Relaxed structures from a DFT study of Ir on Zr's site in ZrO2 (P42/nmc)

They can include metastable forms and reference structures, such as a clean host or a free molecule. Learned potentials proposed many of the starting structures, and made any amorphous part.

A periodic cell (IrO40Zr19, net moment 1 μB), relaxed in HSE06:
60
Lattice="3.6008 7.2017 -5.2272 3.6008 7.2017 5.2272 7.2017 -3.6008 -5.2272" pbc="T T T"
O 9.931 2.781 -8.107
O 8.097 4.491 -7.55
Zr 9.997 4.49 -6.579
Zr 6.326 4.503 -6.499
O 6.304 6.335 -5.553
O 6.234 2.683 -5.499
O 9.971 2.72 -5.497
O 9.973 6.25 -5.475
O 13.488 9.918 -5.501
O 8.118 0.925 -4.955
O 4.488 4.534 -4.969
O 8.087 4.48 -4.954
O 8.139 8.075 -4.908
O 11.704 8.109 -4.922
Zr 8.153 -0.859 -3.912
Zr 8.101 2.704 -3.891
Zr 4.486 2.772 -3.929
Zr 4.516 6.324 -3.926
Zr 8.046 6.265 -3.906
Zr 11.657 6.337 -3.89
Zr 8.086 9.886 -3.926
Zr 11.704 9.905 -3.91
O 6.28 5.959 -3.023
O 6.319 10.234 -3.023
O 6.357 -1.022 -2.872
O 2.678 2.615 -2.95
O 9.917 2.627 -2.912
O 6.283 2.763 -2.91
O 9.847 6.411 -2.871
O 9.874 9.811 -2.883
O 4.565 0.862 -2.318
O 8.04 0.948 -2.321
O 4.414 4.414 -2.345
O 8.164 4.441 -2.319
O 11.708 8.1 -2.325
O 8.189 11.779 -2.346
O 4.721 8.083 -2.243
O 7.882 8.1 -2.244
Zr 2.699 0.899 -1.402
Zr 6.279 4.459 -1.39
Zr 9.806 8.114 -1.353
Zr 6.326 11.745 -1.39
Zr 2.675 4.505 -1.271
Zr 6.313 0.88 -1.237
Zr 9.891 4.521 -1.234
Ir 6.302 8.097 -0.954
O 6.286 6.233 -0.364
O 6.318 9.967 -0.367
O 2.7 2.668 -0.328
O 6.32 2.684 -0.274
O 9.835 6.355 -0.248
O 0.863 0.93 0.32
O 4.511 4.469 0.256
O 8.104 4.494 0.307
O 4.655 8.101 0.3
O 7.948 8.102 0.3
Zr 4.516 6.233 1.305
Zr 8.149 6.268 1.337
O 6.325 6.372 2.281
O 4.437 8.12 2.909

A periodic cell (IrO40Zr19, charge +6, atomic moments summing to 0.9 μB), relaxed in r2SCAN:
60
Lattice="3.6008 7.2017 -5.2272 3.6008 7.2017 5.2272 7.2017 -3.6008 -5.2272" pbc="T T T"
O 9.864 2.793 -8.004
O 9.905 6.123 -7.977
O 7.972 4.396 -7.662
Zr 6.254 4.341 -6.579
Zr 9.77 4.445 -6.607
O 6.177 6.237 -5.564
O 10.165 2.748 -5.389
O 13.391 9.975 -5.407
O 6.338 2.736 -5.314
O 10.125 6.183 -5.325
O 8.221 4.454 -5.097
O 8.154 0.928 -5.016
O 8.126 7.98 -5.033
O 11.801 8.136 -5.03
O 6.321 6.139 -4.119
Zr 8.443 6.176 -3.957
Zr 4.239 6.253 -4.029
Zr 8.081 9.819 -3.973
Zr 8.134 -0.921 -3.884
Zr 8.162 2.701 -3.899
Zr 11.621 9.949 -3.898
Zr 4.668 2.745 -3.815
Zr 11.778 6.582 -3.742
O 2.825 2.723 -2.779
O 9.885 2.603 -2.743
O 6.412 2.763 -2.714
O 9.992 6.472 -2.651
O 9.77 9.688 -2.734
O 6.392 9.815 -2.715
O 8.119 11.664 -2.457
O 8.085 0.787 -2.426
O 4.646 0.909 -2.431
O 4.629 4.684 -2.434
O 8.091 4.679 -2.414
O 11.814 8.201 -2.355
O 7.814 7.705 -2.315
O 4.724 7.957 -2.265
Zr 6.262 11.746 -1.351
Zr 2.893 0.984 -1.328
Zr 2.834 4.561 -1.268
Ir 6.359 8.172 -1.299
Zr 6.411 0.776 -1.248
Zr 6.338 4.356 -1.243
Zr 10.019 8.123 -1.179
Zr 9.785 4.619 -1.134
O 6.171 6.525 -0.31
O 5.82 9.597 -0.302
O 6.357 2.603 -0.15
O 2.747 2.707 -0.161
O 9.848 6.384 -0.064
O 8.015 8.25 0.144
O 4.632 4.39 0.171
O 7.971 4.598 0.226
O 7.823 11.563 0.164
O 0.816 0.921 0.27
Zr 8.085 6.424 1.329
Zr 4.503 6.051 1.392
O 4.361 8.123 1.599
O 6.314 6.385 2.43
O 4.482 8.14 3.05

A periodic cell (IrO40Zr19, charge +5, atomic moments summing to 1.8 μB), relaxed in r2SCAN:
60
Lattice="3.6008 7.2017 -5.2272 3.6008 7.2017 5.2272 7.2017 -3.6008 -5.2272" pbc="T T T"
O 9.936 2.773 -8.131
O 8.014 4.409 -7.703
Zr 6.221 4.428 -6.644
Zr 9.737 4.424 -6.614
O 10.115 2.695 -5.478
O 6.341 2.757 -5.458
O 6.269 6.15 -5.512
O 13.443 9.986 -5.483
O 10.125 6.163 -5.439
O 8.12 0.904 -5.084
O 8.218 4.446 -5.102
O 11.84 8.12 -5.093
O 8.117 7.968 -5.004
Zr 4.484 6.216 -4.058
Zr 8.162 9.823 -4.056
Zr 8.084 -0.915 -4.021
Zr 8.139 2.676 -3.982
Zr 8.157 6.181 -3.978
Zr 11.687 9.955 -3.965
Zr 4.587 2.646 -3.925
Zr 11.687 6.554 -3.838
O 2.755 2.702 -2.963
O 6.324 9.602 -3.021
O 6.321 6.472 -2.934
O 9.872 9.749 -2.885
O 6.301 -1.056 -2.838
O 9.877 2.584 -2.816
O 6.373 2.667 -2.839
O 9.855 6.458 -2.791
O 8.126 0.717 -2.475
O 4.59 4.535 -2.526
O 8.102 4.512 -2.505
O 8.041 11.566 -2.532
O 4.566 0.827 -2.355
O 11.785 8.157 -2.43
O 4.548 8.103 -2.296
O 8.006 8.1 -2.282
Ir 6.277 8.096 -1.634
Zr 6.321 4.291 -1.402
Zr 2.81 4.489 -1.426
Zr 6.393 0.732 -1.337
Zr 2.807 0.827 -1.257
Zr 9.765 4.56 -1.285
Zr 6.253 11.784 -1.349
Zr 9.98 8.115 -1.229
O 6.093 9.546 -0.457
O 6.007 6.781 -0.37
O 6.365 2.562 -0.28
O 2.807 2.713 -0.34
O 9.966 6.256 -0.197
O 4.711 4.421 0.074
O 7.91 4.625 0.116
O 7.887 11.585 0.103
O 0.999 0.86 0.196
O 8.332 8.088 0.292
Zr 4.459 6.012 1.315
Zr 8.144 6.36 1.337
O 4.346 8.089 1.49
O 6.272 6.282 2.298
O 4.465 8.135 2.939

A periodic cell (IrO40Zr19, charge +2, atomic moments summing to 2.8 μB), relaxed in r2SCAN:
60
Lattice="3.6008 7.2017 -5.2272 3.6008 7.2017 5.2272 7.2017 -3.6008 -5.2272" pbc="T T T"
O 9.945 2.859 -8.101
O 9.995 6.117 -8.001
O 8.041 4.482 -7.601
Zr 9.839 4.45 -6.565
Zr 6.26 4.509 -6.513
O 6.135 2.684 -5.483
O 10.07 2.717 -5.484
O 6.3 6.321 -5.537
O 13.424 9.954 -5.498
O 9.995 6.181 -5.371
O 8.088 0.966 -5.045
O 8.116 4.433 -5.046
O 4.429 4.561 -5.042
O 11.761 8.058 -4.967
O 8.157 8.056 -4.84
Zr 11.703 9.903 -3.968
Zr 8.143 -0.808 -3.928
Zr 8.104 2.699 -3.87
Zr 4.493 2.811 -3.932
Zr 8.064 6.207 -3.931
Zr 4.527 6.297 -3.933
Zr 8.079 9.907 -3.933
Zr 11.624 6.344 -3.798
O 6.306 5.955 -3.022
O 6.3 10.25 -3.021
O 2.701 2.633 -2.918
O 9.923 2.589 -2.909
O 6.283 2.812 -2.909
O 9.862 9.745 -2.874
O 9.81 6.489 -2.774
O 8.002 0.958 -2.38
O 8.206 4.445 -2.383
O 4.431 4.463 -2.416
O 11.768 8.124 -2.374
O 8.175 11.742 -2.417
O 4.596 0.811 -2.264
O 4.84 8.098 -2.125
O 7.765 8.114 -2.12
Zr 2.703 0.901 -1.384
Zr 6.317 4.419 -1.418
Zr 6.29 11.786 -1.418
Zr 2.745 4.491 -1.285
Zr 9.969 8.154 -1.339
Zr 6.332 0.807 -1.168
Zr 9.874 4.595 -1.17
Ir 6.301 8.103 -0.89
O 6.204 6.268 -0.427
O 6.395 9.937 -0.423
O 2.706 2.68 -0.309
O 6.382 2.651 -0.271
O 9.812 6.423 -0.143
O 4.573 4.441 0.184
O 8.042 4.547 0.259
O 0.846 0.946 0.386
O 4.812 8.123 0.437
O 7.787 8.081 0.44
Zr 4.511 6.19 1.293
Zr 8.182 6.26 1.43
O 6.302 6.371 2.308
O 4.409 8.195 2.964

A periodic cell (IrO40Zr19, net moment 1 μB), relaxed in DD-RSH-CAM:
60
Lattice="3.6008 7.2017 -5.2272 3.6008 7.2017 5.2272 7.2017 -3.6008 -5.2272" pbc="T T T"
O 9.93 2.783 -8.122
O 8.096 4.493 -7.539
Zr 10.001 4.49 -6.587
Zr 6.329 4.502 -6.493
O 6.304 6.336 -5.563
O 6.226 2.679 -5.515
O 9.977 2.724 -5.513
O 9.979 6.245 -5.487
O 13.488 9.916 -5.516
O 4.489 4.536 -4.961
O 8.125 0.926 -4.94
O 8.079 4.479 -4.939
O 8.144 8.073 -4.893
O 11.695 8.108 -4.908
Zr 8.157 -0.857 -3.913
Zr 8.101 2.704 -3.889
Zr 4.485 2.774 -3.932
Zr 4.515 6.324 -3.93
Zr 8.045 6.263 -3.909
Zr 11.653 6.337 -3.891
Zr 8.087 9.885 -3.933
Zr 11.703 9.903 -3.911
O 2.677 2.612 -2.961
O 6.278 5.955 -3.033
O 6.322 10.239 -3.033
O 6.36 -1.023 -2.884
O 9.917 2.623 -2.925
O 6.283 2.767 -2.924
O 9.844 6.412 -2.882
O 9.873 9.809 -2.898
O 4.567 0.859 -2.304
O 8.04 0.95 -2.308
O 4.409 4.411 -2.337
O 8.164 4.441 -2.306
O 11.71 8.098 -2.313
O 8.194 11.782 -2.339
O 4.721 8.085 -2.229
O 7.882 8.1 -2.23
Zr 2.701 0.9 -1.403
Zr 6.273 4.46 -1.397
Zr 9.803 8.114 -1.361
Zr 6.329 11.743 -1.397
Zr 2.674 4.505 -1.265
Zr 6.313 0.879 -1.229
Zr 9.891 4.522 -1.228
Ir 6.302 8.098 -0.942
O 6.284 6.231 -0.373
O 6.321 9.97 -0.376
O 2.699 2.667 -0.339
O 6.32 2.687 -0.289
O 9.83 6.36 -0.259
O 0.858 0.931 0.334
O 4.51 4.467 0.266
O 8.113 4.494 0.321
O 4.667 8.101 0.316
O 7.937 8.101 0.316
Zr 4.515 6.23 1.3
Zr 8.152 6.268 1.338
O 6.325 6.375 2.271
O 4.437 8.123 2.923

A periodic cell (IrO40Zr19, charge -2, atomic moments summing to 1 μB), relaxed in r2SCAN:
60
Lattice="3.6008 7.2017 -5.2272 3.6008 7.2017 5.2272 7.2017 -3.6008 -5.2272" pbc="T T T"
O 9.86 2.704 -8.052
O 8.139 4.639 -7.521
Zr 6.312 4.515 -6.523
Zr 9.843 4.464 -6.488
O 6.484 2.704 -5.574
O 6.377 6.319 -5.521
O 9.916 6.289 -5.52
O 13.587 9.774 -5.474
O 9.839 2.701 -5.438
O 8.147 8.131 -5.057
O 4.695 4.46 -4.954
O 11.58 8.107 -4.951
O 8.166 0.899 -4.928
O 8.129 4.535 -4.894
Zr 4.404 6.225 -3.963
Zr 8.122 -0.926 -3.942
Zr 4.353 2.646 -3.944
Zr 8.034 2.709 -3.905
Zr 11.716 6.309 -3.947
Zr 8.137 6.393 -3.935
Zr 8.097 9.852 -3.898
Zr 11.683 9.884 -3.929
O 6.263 6.316 -2.957
O 6.323 10.129 -2.96
O 6.328 -0.679 -2.928
O 6.219 2.712 -2.909
O 9.858 2.756 -2.868
O 9.901 6.144 -2.918
O 9.922 10.095 -2.914
O 2.613 2.634 -2.809
O 8.26 8.132 -2.552
O 4.44 0.918 -2.373
O 4.359 4.427 -2.422
O 11.653 8.086 -2.365
O 4.365 8.356 -2.39
O 8.09 1.031 -2.305
O 8.026 4.451 -2.266
O 8.101 11.806 -2.316
Zr 6.272 0.903 -1.354
Zr 6.139 4.441 -1.398
Zr 2.65 0.881 -1.331
Zr 9.847 4.449 -1.297
Zr 2.608 4.495 -1.254
Ir 5.561 7.236 -1.313
Zr 9.816 8.088 -1.296
Zr 6.276 11.586 -1.329
O 2.683 2.67 -0.27
O 6.333 2.752 -0.276
O 6.719 6.089 -0.271
O 10.021 6.286 -0.33
O 6.296 10.037 -0.086
O 4.482 4.505 0.236
O 0.929 0.842 0.28
O 4.594 8.04 0.281
O 8.342 8.126 0.301
O 8.447 4.446 0.406
Zr 8.142 6.327 1.311
Zr 4.416 6.238 1.387
O 6.293 6.317 2.28
O 4.477 8.017 2.894
